Relaxed structures: PtCu3Al

One point defect at a time was put into PtCu3Al: Pt-on-Cu antisite (next to 3 Al, 6 Cu and 3 Pt); Pt vacancy. The perfect cell has 35 atoms. Its lattice was held, and the atoms relaxed.

PtCu3Al (R3m), relaxed in r2SCAN:
{"group": "R3m", "cell": {"a": 2.696, "c": 31.132}, "sites": [["Al", "3a", 0, 0, 0.7988], ["Cu", "3a", 0, 0, 0.0032], ["Cu", "3a", 0, 0, 0.1973], ["Cu", "3a", 0, 0, 0.4001], ["Pt", "3a", 0, 0, 0.6005]]}

PtCu3Al (R3m), relaxed in PBEsol:
{"group": "R3m", "cell": {"a": 2.686, "c": 31.005}, "sites": [["Al", "3a", 0, 0, 0.7989], ["Cu", "3a", 0, 0, 0.003], ["Cu", "3a", 0, 0, 0.1975], ["Cu", "3a", 0, 0, 0.4], ["Pt", "3a", 0, 0, 0.6006]]}

A neutral Pt-on-Cu antisite (next to 3 Al, 6 Cu and 3 Pt) in PtCu3Al (R3m), 35-atom cell, relaxed in r2SCAN:
{"group": "R3", "cell": {"a": 7.134, "c": 31.132}, "sites": [["Al", "3a", 0, 0, 0.7727], ["Al", "9b", 0.0478, 0.8074, 0.4402], ["Al", "9b", 0.1435, 0.4284, 0.7727], ["Cu", "3a", 0, 0, 0.1714], ["Cu", "3a", 0, 0, 0.5681], ["Cu", "9b", 0.0463, 0.8124, 0.0404], ["Cu", "9b", 0.0476, 0.8088, 0.2345], ["Cu", "9b", 0.0486, 0.8113, 0.8382], ["Cu", "9b", 0.1427, 0.428, 0.5681], ["Cu", "9b", 0.1428, 0.429, 0.1713], ["Cu", "9b", 0.1436, 0.4336, 0.3739], ["Pt", "3a", 0, 0, 0.3785], ["Pt", "3a", 0, 0, 0.9704], ["Pt", "9b", 0.0475, 0.8094, 0.6372], ["Pt", "9b", 0.1423, 0.428, 0.9697]]}

A neutral Pt-on-Cu antisite (next to 3 Al, 6 Cu and 3 Pt) in PtCu3Al (R3m), 35-atom cell, relaxed in PBEsol:
{"group": "R3", "cell": {"a": 7.108, "c": 31.005}, "sites": [["Al", "3a", 0, 0, 0.2274], ["Al", "9b", 0.0483, 0.2382, 0.894], ["Al", "9b", 0.1406, 0.7146, 0.2264], ["Cu", "3a", 0, 0, 0.4318], ["Cu", "3a", 0, 0, 0.8285], ["Cu", "9b", 0.0439, 0.2335, 0.293], ["Cu", "9b", 0.0472, 0.2377, 0.4953], ["Cu", "9b", 0.0481, 0.2387, 0.0985], ["Cu", "9b", 0.1422, 0.7143, 0.432], ["Cu", "9b", 0.1447, 0.7153, 0.8283], ["Cu", "9b", 0.1455, 0.713, 0.6264], ["Pt", "3a", 0, 0, 0.0296], ["Pt", "3a", 0, 0, 0.6219], ["Pt", "9b", 0.0476, 0.2386, 0.6969], ["Pt", "9b", 0.1428, 0.7142, 0.0295]]}

A neutral Pt vacancy in PtCu3Al (R3m), 35-atom cell, relaxed in r2SCAN:
{"group": "R3", "cell": {"a": 7.134, "c": 31.132}, "sites": [["Al", "3a", 0, 0, 0.3434], ["Al", "9b", 0.0485, 0.81, 0.0105], ["Al", "9b", 0.1433, 0.4288, 0.3435], ["Cu", "3a", 0, 0, 0.1405], ["Cu", "3a", 0, 0, 0.7429], ["Cu", "3a", 0, 0, 0.9448], ["Cu", "9b", 0.0437, 0.8059, 0.807], ["Cu", "9b", 0.048, 0.8115, 0.4098], ["Cu", "9b", 0.0481, 0.8124, 0.6108], ["Cu", "9b", 0.1397, 0.4283, 0.9448], ["Cu", "9b", 0.1433, 0.4285, 0.7432], ["Cu", "9b", 0.148, 0.4341, 0.1412], ["Pt", "9b", 0.0519, 0.807, 0.2091], ["Pt", "9b", 0.1403, 0.4217, 0.5422]]}

A neutral Pt vacancy in PtCu3Al (R3m), 35-atom cell, relaxed in PBEsol:
{"group": "R3", "cell": {"a": 7.108, "c": 31.005}, "sites": [["Al", "3a", 0, 0, 0.6566], ["Al", "9b", 0.0478, 0.2378, 0.3231], ["Al", "9b", 0.1432, 0.715, 0.6562], ["Cu", "3a", 0, 0, 0.0554], ["Cu", "3a", 0, 0, 0.257], ["Cu", "3a", 0, 0, 0.8594], ["Cu", "9b", 0.045, 0.2384, 0.722], ["Cu", "9b", 0.0471, 0.2325, 0.5253], ["Cu", "9b", 0.0477, 0.2381, 0.9233], ["Cu", "9b", 0.1397, 0.7109, 0.8595], ["Cu", "9b", 0.1448, 0.7147, 0.2568], ["Cu", "9b", 0.146, 0.7146, 0.0561], ["Pt", "9b", 0.0517, 0.2444, 0.1245], ["Pt", "9b", 0.1407, 0.7184, 0.4576]]}
